Relaxed structures: CaMg2S3

In CaMg2S3, every S atom was replaced by Se or Te. Each began in the structure of CaMg2S3, and the atoms and the lattice relaxed within its symmetry.

CaMg2S3 (Immm), relaxed in PBEsol (Quantum ESPRESSO):
{"group": "Immm", "cell": {"a": 3.758, "b": 5.398, "c": 11.292}, "sites": [["Ca", "2a", 0, 0, 0], ["Mg", "4i", 0, 0, 0.3332], ["S", "2d", 0, 0.5, 0], ["S", "4j", 0, 0.5, 0.3215]]}

CaMg2S3 (Immm), relaxed in vdW-DF (SIESTA):
{"group": "Immm", "cell": {"a": 3.849, "b": 5.535, "c": 11.562}, "sites": [["Ca", "2a", 0, 0, 0], ["Mg", "4i", 0, 0, 0.3325], ["S", "2d", 0, 0.5, 0], ["S", "4j", 0, 0.5, 0.3213]]}

CaMg2Se3 (Immm), relaxed in PBEsol (Quantum ESPRESSO):
{"group": "Immm", "cell": {"a": 3.937, "b": 5.645, "c": 11.825}, "sites": [["Ca", "2a", 0, 0, 0], ["Mg", "4i", 0, 0, 0.3336], ["Se", "2d", 0, 0.5, 0], ["Se", "4j", 0, 0.5, 0.3219]]}

CaMg2Se3 (Immm), relaxed in vdW-DF (SIESTA):
{"group": "Immm", "cell": {"a": 4.05, "b": 5.813, "c": 12.167}, "sites": [["Ca", "2a", 0, 0, 0], ["Mg", "4i", 0, 0, 0.3329], ["Se", "2d", 0, 0.5, 0], ["Se", "4j", 0, 0.5, 0.3219]]}

CaMg2Te3 (Immm), relaxed in vdW-DF (SIESTA):
{"group": "Immm", "cell": {"a": 4.386, "b": 6.277, "c": 13.187}, "sites": [["Ca", "2a", 0, 0, 0], ["Mg", "4i", 0, 0, 0.3332], ["Te", "2d", 0, 0.5, 0], ["Te", "4j", 0, 0.5, 0.3226]]}

CaMg2Se3 (Immm), held on the lattice of CaMg2S3, relaxed in PBEsol (Quantum ESPRESSO):
{"group": "Immm", "cell": {"a": 3.758, "b": 5.398, "c": 11.292}, "sites": [["Ca", "2a", 0, 0, 0], ["Mg", "4i", 0, 0, 0.3355], ["Se", "2d", 0, 0.5, 0], ["Se", "4j", 0, 0.5, 0.3218]]}

CaMg2Se3 (Immm), held on the lattice of CaMg2S3, relaxed in vdW-DF (SIESTA):
{"group": "Immm", "cell": {"a": 3.849, "b": 5.535, "c": 11.563}, "sites": [["Ca", "2a", 0, 0, 0], ["Mg", "4i", 0, 0, 0.3352], ["Se", "2d", 0, 0.5, 0], ["Se", "4j", 0, 0.5, 0.3218]]}
